Relaxed structures: Al2SnO5

In Al2SnO5, one Sn atom in 6 was replaced by V, Ga or Sb. All runs used one cell of 48 atoms, in which the atoms and the lattice relaxed.

Al2SnO5 (Cmcm), relaxed in r2SCANh:
{"group": "Cmcm", "cell": {"a": 3.627, "b": 9.537, "c": 10.031}, "sites": [["Al", "8f", 0, 0.1361, 0.0526], ["O", "4c", 0, 0.2234, 0.25], ["O", "8f", 0, 0.0435, 0.6099], ["O", "8f", 0, 0.3102, 0.566], ["Sn", "4c", 0, 0.1868, 0.75]]}

V substituting for Sn in Al2SnO5 (Cmcm), 1 in 6, spin-polarized, relaxed in r2SCAN:
{"group": "Amm2", "cell": {"a": 10.017, "b": 10.855, "c": 9.537}, "sites": [["Al", "4c", 0.1907, 0, 0.4684], ["Al", "4c", 0.2984, 0, 0.193], ["Al", "8f", 0.1973, 0.1632, 0.9705], ["Al", "8f", 0.3024, 0.1652, 0.6982], ["O", "2a", 0, 0, 0.5559], ["O", "2b", 0.5, 0, 0.112], ["O", "4c", 0.1312, 0, 0.284], ["O", "4c", 0.189, 0, 0.0246], ["O", "4c", 0.3119, 0, 0.6395], ["O", "4c", 0.354, 0, 0.3739], ["O", "4d", 0, 0.1555, 0.0699], ["O", "4e", 0.5, 0.1641, 0.6094], ["O", "8f", 0.1399, 0.1637, 0.7907], ["O", "8f", 0.178, 0.1693, 0.5199], ["O", "8f", 0.3159, 0.1687, 0.1448], ["O", "8f", 0.3603, 0.1661, 0.8772], ["Sn", "2b", 0.5, 0, 0.5128], ["Sn", "4d", 0, 0.1695, 0.6468], ["Sn", "4e", 0.5, 0.1669, 0.0216], ["V", "2a", 0, 0, 0.152]]}

V substituting for Sn in Al2SnO5 (Cmcm), 1 in 6, spin-polarized, relaxed in PBEsol:
{"group": "Amm2", "cell": {"a": 10.004, "b": 10.899, "c": 9.572}, "sites": [["Al", "4c", 0.1899, 0, 0.4684], ["Al", "4c", 0.2989, 0, 0.1925], ["Al", "8f", 0.1963, 0.163, 0.9711], ["Al", "8f", 0.3031, 0.1652, 0.6977], ["O", "2a", 0, 0, 0.5544], ["O", "2b", 0.5, 0, 0.1137], ["O", "4c", 0.1305, 0, 0.2833], ["O", "4c", 0.188, 0, 0.0253], ["O", "4c", 0.3119, 0, 0.639], ["O", "4c", 0.3534, 0, 0.3739], ["O", "4d", 0, 0.1552, 0.0686], ["O", "4e", 0.5, 0.1642, 0.6111], ["O", "8f", 0.1402, 0.1636, 0.7907], ["O", "8f", 0.1783, 0.1692, 0.5201], ["O", "8f", 0.3155, 0.1686, 0.1446], ["O", "8f", 0.3597, 0.1659, 0.8774], ["Sn", "2b", 0.5, 0, 0.5128], ["Sn", "4d", 0, 0.1696, 0.6469], ["Sn", "4e", 0.5, 0.1668, 0.0214], ["V", "2a", 0, 0, 0.1515]]}

V substituting for Sn in Al2SnO5 (Cmcm), 1 in 6, spin-polarized, relaxed in r2SCANh:
{"group": "Amm2", "cell": {"a": 9.991, "b": 10.826, "c": 9.504}, "sites": [["Al", "4c", 0.1909, 0, 0.4683], ["Al", "4c", 0.2983, 0, 0.193], ["Al", "8f", 0.1975, 0.1633, 0.9705], ["Al", "8f", 0.3022, 0.1652, 0.6981], ["O", "2a", 0, 0, 0.5565], ["O", "2b", 0.5, 0, 0.1112], ["O", "4c", 0.1312, 0, 0.284], ["O", "4c", 0.1887, 0, 0.0245], ["O", "4c", 0.312, 0, 0.6396], ["O", "4c", 0.3543, 0, 0.374], ["O", "4d", 0, 0.1557, 0.0707], ["O", "4e", 0.5, 0.1641, 0.6086], ["O", "8f", 0.1397, 0.1638, 0.7907], ["O", "8f", 0.178, 0.1692, 0.52], ["O", "8f", 0.316, 0.1687, 0.1447], ["O", "8f", 0.3605, 0.1661, 0.8771], ["Sn", "2b", 0.5, 0, 0.513], ["Sn", "4d", 0, 0.1695, 0.6467], ["Sn", "4e", 0.5, 0.1669, 0.0216], ["V", "2a", 0, 0, 0.1521]]}

V substituting for Sn in Al2SnO5 (Cmcm), 1 in 6, spin-polarized, relaxed in HSE06:
{"group": "Amm2", "cell": {"a": 10.022, "b": 10.834, "c": 9.519}, "sites": [["Al", "4c", 0.1911, 0, 0.4686], ["Al", "4c", 0.2977, 0, 0.1929], ["Al", "8f", 0.1982, 0.1633, 0.9707], ["Al", "8f", 0.3015, 0.1652, 0.6977], ["O", "2a", 0, 0, 0.5575], ["O", "2b", 0.5, 0, 0.1102], ["O", "4c", 0.131, 0, 0.2842], ["O", "4c", 0.1882, 0, 0.0252], ["O", "4c", 0.312, 0, 0.6389], ["O", "4c", 0.3539, 0, 0.3738], ["O", "4d", 0, 0.1554, 0.0724], ["O", "4e", 0.5, 0.1641, 0.6073], ["O", "8f", 0.1398, 0.1639, 0.7911], ["O", "8f", 0.1777, 0.1693, 0.5208], ["O", "8f", 0.3163, 0.1687, 0.144], ["O", "8f", 0.3603, 0.1661, 0.8767], ["Sn", "2b", 0.5, 0, 0.5119], ["Sn", "4d", 0, 0.1696, 0.6475], ["Sn", "4e", 0.5, 0.1669, 0.0207], ["V", "2a", 0, 0, 0.1533]]}

Ga substituting for Sn in Al2SnO5 (Cmcm), 1 in 6, spin-polarized, relaxed in r2SCAN:
{"group": "Amm2", "cell": {"a": 10.036, "b": 10.821, "c": 9.57}, "sites": [["Al", "4c", 0.1913, 0, 0.466], ["Al", "4c", 0.3022, 0, 0.1959], ["Al", "8f", 0.1939, 0.1646, 0.9692], ["Al", "8f", 0.3022, 0.1653, 0.6984], ["Ga", "2a", 0, 0, 0.1647], ["O", "2a", 0, 0, 0.5556], ["O", "2b", 0.5, 0, 0.1139], ["O", "4c", 0.1397, 0, 0.2843], ["O", "4c", 0.2041, 0, 0.0172], ["O", "4c", 0.3116, 0, 0.6414], ["O", "4c", 0.3571, 0, 0.3768], ["O", "4d", 0, 0.1513, 0.0612], ["O", "4e", 0.5, 0.1639, 0.6121], ["O", "8f", 0.1396, 0.1654, 0.7891], ["O", "8f", 0.1785, 0.1693, 0.5201], ["O", "8f", 0.3178, 0.1695, 0.1461], ["O", "8f", 0.3601, 0.1665, 0.8781], ["Sn", "2b", 0.5, 0, 0.5162], ["Sn", "4d", 0, 0.1723, 0.6443], ["Sn", "4e", 0.5, 0.1673, 0.0235]]}

Ga substituting for Sn in Al2SnO5 (Cmcm), 1 in 6, spin-polarized, relaxed in PBEsol:
{"group": "Amm2", "cell": {"a": 10.026, "b": 10.873, "c": 9.601}, "sites": [["Al", "4c", 0.1906, 0, 0.4661], ["Al", "4c", 0.3021, 0, 0.1952], ["Al", "8f", 0.1932, 0.1641, 0.9701], ["Al", "8f", 0.3027, 0.1653, 0.6976], ["Ga", "2a", 0, 0, 0.1629], ["O", "2a", 0, 0, 0.5541], ["O", "2b", 0.5, 0, 0.1152], ["O", "4c", 0.1394, 0, 0.2842], ["O", "4c", 0.2029, 0, 0.0185], ["O", "4c", 0.3118, 0, 0.6411], ["O", "4c", 0.3566, 0, 0.3766], ["O", "4d", 0, 0.1521, 0.0599], ["O", "4e", 0.5, 0.164, 0.6134], ["O", "8f", 0.14, 0.1651, 0.7893], ["O", "8f", 0.1791, 0.1692, 0.5207], ["O", "8f", 0.3174, 0.1694, 0.1457], ["O", "8f", 0.3596, 0.1666, 0.8781], ["Sn", "2b", 0.5, 0, 0.5161], ["Sn", "4d", 0, 0.1721, 0.6447], ["Sn", "4e", 0.5, 0.1672, 0.0232]]}

Ga substituting for Sn in Al2SnO5 (Cmcm), 1 in 6, spin-polarized, relaxed in r2SCANh:
{"group": "Amm2", "cell": {"a": 10.01, "b": 10.791, "c": 9.539}, "sites": [["Al", "4c", 0.1917, 0, 0.4662], ["Al", "4c", 0.3028, 0, 0.1963], ["Al", "8f", 0.1943, 0.1651, 0.969], ["Al", "8f", 0.3021, 0.1653, 0.6985], ["Ga", "2a", 0, 0, 0.1654], ["O", "2a", 0, 0, 0.5564], ["O", "2b", 0.5, 0, 0.1135], ["O", "4c", 0.1401, 0, 0.2841], ["O", "4c", 0.2048, 0, 0.0164], ["O", "4c", 0.3117, 0, 0.6414], ["O", "4c", 0.3575, 0, 0.377], ["O", "4d", 0, 0.151, 0.0618], ["O", "4e", 0.5, 0.1639, 0.6117], ["O", "8f", 0.1394, 0.1658, 0.789], ["O", "8f", 0.1783, 0.1693, 0.5202], ["O", "8f", 0.3178, 0.1695, 0.1459], ["O", "8f", 0.3603, 0.1661, 0.8782], ["Sn", "2b", 0.5, 0, 0.5168], ["Sn", "4d", 0, 0.1724, 0.6441], ["Sn", "4e", 0.5, 0.1674, 0.0235]]}

Sb substituting for Sn in Al2SnO5 (Cmcm), 1 in 6, spin-polarized, relaxed in r2SCAN:
{"group": "Amm2", "cell": {"a": 10.108, "b": 10.931, "c": 9.571}, "sites": [["Al", "4c", 0.2007, 0, 0.4722], ["Al", "4c", 0.3053, 0, 0.1954], ["Al", "8f", 0.1993, 0.1671, 0.9693], ["Al", "8f", 0.303, 0.1669, 0.6969], ["O", "2a", 0, 0, 0.5565], ["O", "2b", 0.5, 0, 0.1097], ["O", "4c", 0.1425, 0, 0.2918], ["O", "4c", 0.1927, 0, 0.0226], ["O", "4c", 0.3165, 0, 0.6439], ["O", "4c", 0.3604, 0, 0.3762], ["O", "4d", 0, 0.1697, 0.0523], ["O", "4e", 0.5, 0.1662, 0.61], ["O", "8f", 0.141, 0.1665, 0.79], ["O", "8f", 0.1862, 0.1663, 0.5239], ["O", "8f", 0.3172, 0.1672, 0.1439], ["O", "8f", 0.3603, 0.1682, 0.8762], ["Sb", "2a", 0, 0, 0.1507], ["Sn", "2b", 0.5, 0, 0.5197], ["Sn", "4d", 0, 0.1659, 0.6475], ["Sn", "4e", 0.5, 0.1673, 0.0196]]}

Sb substituting for Sn in Al2SnO5 (Cmcm), 1 in 6, spin-polarized, relaxed in PBEsol:
{"group": "Amm2", "cell": {"a": 10.099, "b": 10.972, "c": 9.615}, "sites": [["Al", "4c", 0.1996, 0, 0.4725], ["Al", "4c", 0.3057, 0, 0.1954], ["Al", "8f", 0.1984, 0.1673, 0.9696], ["Al", "8f", 0.3037, 0.1669, 0.6965], ["O", "2a", 0, 0, 0.5547], ["O", "2b", 0.5, 0, 0.1115], ["O", "4c", 0.1427, 0, 0.2915], ["O", "4c", 0.1911, 0, 0.023], ["O", "4c", 0.3164, 0, 0.6436], ["O", "4c", 0.3598, 0, 0.3764], ["O", "4d", 0, 0.1696, 0.0509], ["O", "4e", 0.5, 0.1664, 0.6119], ["O", "8f", 0.1413, 0.1666, 0.7898], ["O", "8f", 0.1863, 0.1663, 0.5242], ["O", "8f", 0.3167, 0.167, 0.1434], ["O", "8f", 0.3598, 0.168, 0.8764], ["Sb", "2a", 0, 0, 0.1498], ["Sn", "2b", 0.5, 0, 0.5197], ["Sn", "4d", 0, 0.1658, 0.6476], ["Sn", "4e", 0.5, 0.1672, 0.0194]]}

Sb substituting for Sn in Al2SnO5 (Cmcm), 1 in 6, spin-polarized, relaxed in r2SCANh:
{"group": "Amm2", "cell": {"a": 10.081, "b": 10.904, "c": 9.535}, "sites": [["Al", "4c", 0.2008, 0, 0.4721], ["Al", "4c", 0.3051, 0, 0.1953], ["Al", "8f", 0.1995, 0.1671, 0.9693], ["Al", "8f", 0.3028, 0.1668, 0.6969], ["O", "2a", 0, 0, 0.5573], ["O", "2b", 0.5, 0, 0.109], ["O", "4c", 0.142, 0, 0.2917], ["O", "4c", 0.1932, 0, 0.0227], ["O", "4c", 0.3167, 0, 0.6438], ["O", "4c", 0.3605, 0, 0.3761], ["O", "4d", 0, 0.1698, 0.0534], ["O", "4e", 0.5, 0.1661, 0.6092], ["O", "8f", 0.1408, 0.1664, 0.79], ["O", "8f", 0.186, 0.1662, 0.5238], ["O", "8f", 0.3173, 0.1673, 0.1439], ["O", "8f", 0.3606, 0.1682, 0.8762], ["Sb", "2a", 0, 0, 0.1506], ["Sn", "2b", 0.5, 0, 0.5196], ["Sn", "4d", 0, 0.1658, 0.6474], ["Sn", "4e", 0.5, 0.1673, 0.0198]]}

Sb substituting for Sn in Al2SnO5 (Cmcm), 1 in 6, spin-polarized, relaxed in HSE06:
{"group": "Amm2", "cell": {"a": 10.113, "b": 10.915, "c": 9.549}, "sites": [["Al", "4c", 0.2014, 0, 0.4722], ["Al", "4c", 0.3045, 0, 0.195], ["Al", "8f", 0.2001, 0.1672, 0.9696], ["Al", "8f", 0.3023, 0.1668, 0.6966], ["O", "2a", 0, 0, 0.5586], ["O", "2b", 0.5, 0, 0.1078], ["O", "4c", 0.1421, 0, 0.292], ["O", "4c", 0.1926, 0, 0.0233], ["O", "4c", 0.317, 0, 0.6432], ["O", "4c", 0.3604, 0, 0.3757], ["O", "4d", 0, 0.17, 0.0549], ["O", "4e", 0.5, 0.1662, 0.608], ["O", "8f", 0.1409, 0.1664, 0.7904], ["O", "8f", 0.1859, 0.1662, 0.5245], ["O", "8f", 0.3175, 0.1673, 0.1432], ["O", "8f", 0.3604, 0.1682, 0.8759], ["Sb", "2a", 0, 0, 0.1511], ["Sn", "2b", 0.5, 0, 0.5188], ["Sn", "4d", 0, 0.1656, 0.6485], ["Sn", "4e", 0.5, 0.1673, 0.0189]]}
